Relaxed structures: Te

Films of Te with (0001) faces were cut to different thicknesses. Each has the bulk's composition, and bare surfaces. The in-plane lattice was held at the bulk's, and all atoms relaxed.

Te (P3121), relaxed in rSCAN (GPAW):
{"group": "P3_121", "cell": {"a": 4.603, "c": 5.896}, "sites": [["Te", "3a", 0, 0.2545, "2/3"]]}

The (0001) surface of Te (P3121), 4.0 Å film, relaxed in r2SCAN (VASP):
2
Lattice="4.6026 0 0 -2.3013 3.986 0 0 0 14.9834" pbc="T T F"
Te 1.652 2.855 6.85
Te -0.998 3.982 8.134

The (0001) surface of Te (P3121), 4.0 Å film, relaxed in LDA (GPAW):
2
Lattice="4.2587 0 0 -2.1294 3.6882 0 0 0 14.9834" pbc="T T F"
Te 1.546 2.652 6.709
Te -0.94 3.675 8.274

The (0001) surface of Te (P3121), 6.0 Å film, relaxed in r2SCAN (VASP):
3
Lattice="4.6026 0 0 -2.3013 3.986 0 0 0 16.9668" pbc="T T F"
Te 1.534 2.657 6.857
Te 1.534 0 8.483
Te -0.767 1.329 10.109

The (0001) surface of Te (P3121), 7.9 Å film, relaxed in r2SCAN (VASP):
4
Lattice="4.6026 0 0 -2.3013 3.986 0 0 0 18.9503" pbc="T T F"
Te 2.029 2.61 6.947
Te -0.868 3.935 8.54
Te 3.842 1.216 10.41
Te 1.246 3.062 12.004

The (0001) surface of Te (P3121), 7.9 Å film, relaxed in PBEsol (VASP):
4
Lattice="4.3135 0 0 -2.1568 3.7356 0 0 0 18.9503" pbc="T T F"
Te 1.695 2.511 6.681
Te -0.761 3.713 8.551
Te 3.596 1.197 10.399
Te 1.327 2.723 12.269

The (0001) surface of Te (P3121), 7.9 Å film, relaxed in LDA (GPAW):
4
Lattice="4.2587 0 0 -2.1294 3.6882 0 0 0 18.9503" pbc="T T F"
Te 1.914 2.269 6.871
Te -0.637 3.67 8.569
Te 3.497 1.283 10.381
Te 1.008 2.792 12.08

The (0001) surface of Te (P3121), 7.9 Å film, relaxed in rSCAN (GPAW):
4
Lattice="4.6022 0 0 -2.3011 3.9857 0 0 0 18.9503" pbc="T T F"
Te 2.031 2.615 6.947
Te -0.875 3.932 8.534
Te 3.843 1.209 10.416
Te 1.249 3.067 12.003

The (0001) surface of Te (P3121), 9.9 Å film, relaxed in r2SCAN (VASP):
5
Lattice="4.6026 0 0 -2.3013 3.986 0 0 0 20.9337" pbc="T T F"
Te 1.596 2.745 6.958
Te -1.136 3.825 8.548
Te -0.789 1.367 10.467
Te 1.858 2.896 12.386
Te -0.873 3.976 13.976

The (0001) surface of Te (P3121), 9.9 Å film, relaxed in LDA (GPAW):
5
Lattice="4.2587 0 0 -2.1294 3.6882 0 0 0 20.9337" pbc="T T F"
Te 1.569 2.593 6.838
Te -0.858 3.651 8.534
Te -0.731 1.265 10.467
Te 1.526 2.568 12.4
Te -0.901 3.626 14.096
